Relaxed structures: Cd2ZnTe3

In Cd2ZnTe3, every Zn atom was replaced by Mg or Hg. Each began in the structure of Cd2ZnTe3, and the atoms and the lattice relaxed within its symmetry.

Cd2ZnTe3 (Imm2), relaxed in r2SCAN (our DFT code):
{"group": "Imm2", "cell": {"a": 4.516, "b": 13.587, "c": 6.43}, "sites": [["Cd", "4d", 0, 0.1638, 0.0011], ["Te", "2a", 0, 0, 0.2743], ["Te", "4d", 0, 0.3405, 0.2366], ["Zn", "2b", 0, 0.5, 0.0002]]}

Cd2ZnTe3 (Imm2), relaxed in SCAN+rVV10 (VASP):
{"group": "Imm2", "cell": {"a": 4.48, "b": 13.479, "c": 6.376}, "sites": [["Cd", "4d", 0, 0.1645, 0.002], ["Te", "2a", 0, 0, 0.2741], ["Te", "4d", 0, 0.341, 0.237], ["Zn", "2b", 0, 0.5, 0.998]]}

Cd2MgTe3 (Imm2), relaxed in r2SCAN (our DFT code):
{"group": "Imm2", "cell": {"a": 4.622, "b": 13.843, "c": 6.518}, "sites": [["Cd", "4d", 0, 0.1663, 0.0006], ["Mg", "2b", 0, 0.5, 0.9982], ["Te", "2a", 0, 0, 0.2564], ["Te", "4d", 0, 0.3354, 0.2471]]}

Cd2HgTe3 (Imm2), relaxed in r2SCAN (our DFT code):
{"group": "Imm2", "cell": {"a": 4.646, "b": 13.921, "c": 6.556}, "sites": [["Cd", "4d", 0, 0.1668, 0.0003], ["Hg", "2b", 0, 0.5, 0], ["Te", "2a", 0, 0, 0.7511], ["Te", "4d", 0, 0.3329, 0.7491]]}

Cd2HgTe3 (Imm2), relaxed in SCAN+rVV10 (VASP):
{"group": "Imm2", "cell": {"a": 4.598, "b": 13.78, "c": 6.476}, "sites": [["Cd", "4d", 0, 0.1668, 0.9998], ["Hg", "2b", 0, 0.5, 0.0014], ["Te", "2a", 0, 0, 0.7481], ["Te", "4d", 0, 0.3342, 0.7505]]}
